Na3Fe2F7 (I4/mmm)

The starting structure is that of K3Ni2F7 (I4/mmm), with Ni replaced by Fe, and K replaced by Na.

Method
VASP relaxed the atoms and the lattice in PBE+U, with PBE PAW potentials (F, Na_pv, Fe_pv), a 520 eV cutoff, Gaussian smearing of 0.05 eV, U = 5.3 eV on Fe d and 4×4×4 k-points along the computed cell's own vectors. r2SCAN was run once at that geometry, with no U, from the same starting spins. The spins are collinear and spin–orbit coupling is left out, so no moment has an orbital part. An atom's moment is the part within a sphere round it, so the atoms' moments needn't add up to the cell's. In a test, such moments on V to Ni lay typically 0.2 to 0.4 μB from measured ordered moments. In a test, a search of spin orders like the one below ended with antiparallel spins for three in four known antiferromagnets, and with parallel ones for seven in eight ferromagnets.

Computing times, on virtual CPUs of a shared Intel Xeon server
Method | k-points | Work | Runs | Total CPU time
PBE+U (VASP) | 4×4×4 | 1 cell of 24 atoms, relaxed | 9 | 5.8 h
r2SCAN (VASP) | 4×4×4 | 1 cell of 24 atoms, fixed geometry | 1 | 2.3 h
A total includes any relaxation, mostly from another method's geometry, and further runs for band edges, spin states, other properties or references, whose cells and meshes can differ.

A machine-learned potential finds that the relaxed structure, once disturbed, distorts and gains about 69 meV per atom or more. The PBE+U formation energy is against the pure elements, each relaxed by the same method but with no U on Fe. It includes the fitted corrections of Wang et al. (2021) that the Materials Project uses: −0.462 eV for each F and −2.256 eV for each Fe. In a test on known compounds, such values lay typically 0.05 eV per atom from measured enthalpies, and over 0.18 in one case of ten. It doesn't show whether the crystal is stable against other compounds.

Structure
The crystal is tetragonal (I4/mmm). Its 24-atom cell in extended XYZ format, in Å:
24
Lattice="4.1728 4.1728 0 -4.1728 4.1728 0 -2.0864 2.0864 9.7385" pbc="T T T"
F 0 0 0
F -4.173 6.259 7.776
F -2.086 8.346 7.776
F 2.086 4.173 1.962
F 0 2.086 1.962
F 0 4.173 4.021
F -2.086 6.259 5.718
F 0 4.173 0
F 0 6.259 7.776
F -2.086 4.173 7.776
F -2.086 4.173 1.962
F 0 6.259 1.962
F -4.173 4.173 4.021
F -2.086 2.086 5.718
Na 0 4.173 6.206
Na -2.086 6.259 3.532
Na 2.086 2.086 0
Na -4.173 4.173 6.206
Na -2.086 2.086 3.532
Na -2.086 2.086 0
Fe 0 4.173 2.039
Fe -2.086 6.259 7.699
Fe -4.173 4.173 2.039
Fe -2.086 2.086 7.699

Spin moments in μB, in the same order of atoms:
PBE+U: 0.00 0.00 0.00 0.00 0.00 0.04 −0.04 0.00 0.00 0.00 0.00 0.00 −0.04 0.04 0.00 0.00 0.00 0.00 0.00 0.00 3.76 −3.76 −3.76 3.76
r2SCAN: 0.00 0.00 0.00 0.00 0.00 0.06 −0.06 0.00 0.00 0.00 0.00 0.00 −0.06 0.06 0.00 0.00 0.00 0.00 0.00 0.00 3.65 −3.65 −3.65 3.65

Results
Net spin moment of the 24-atom cell: PBE+U gives 0.00 μB, r2SCAN gives 0.00 μB
Formation energy: PBE+U gives −2.726 eV/atom
Volume: PBE+U gives 14.13 Å³ per atom

In PBE+U the state given has antiparallel spins that cancel, and a gap at the computed k-points. Its spins started with sizes of 5 μB on Fe. The cell was doubled to hold this order. The crystal was first relaxed from a start with parallel spins, and two other patterns of signs were then tried at that geometry. The lower lay 24 meV per atom of Fe below the first state, so it was relaxed in its turn and is the one given. The first had parallel spins, with a net moment of 16.00 μB for this cell. An order that wasn't tried may lie lower. The relaxation kept the symmetry of the atoms and their starting spins. Any distortions of under 0.02 Å were then averaged out.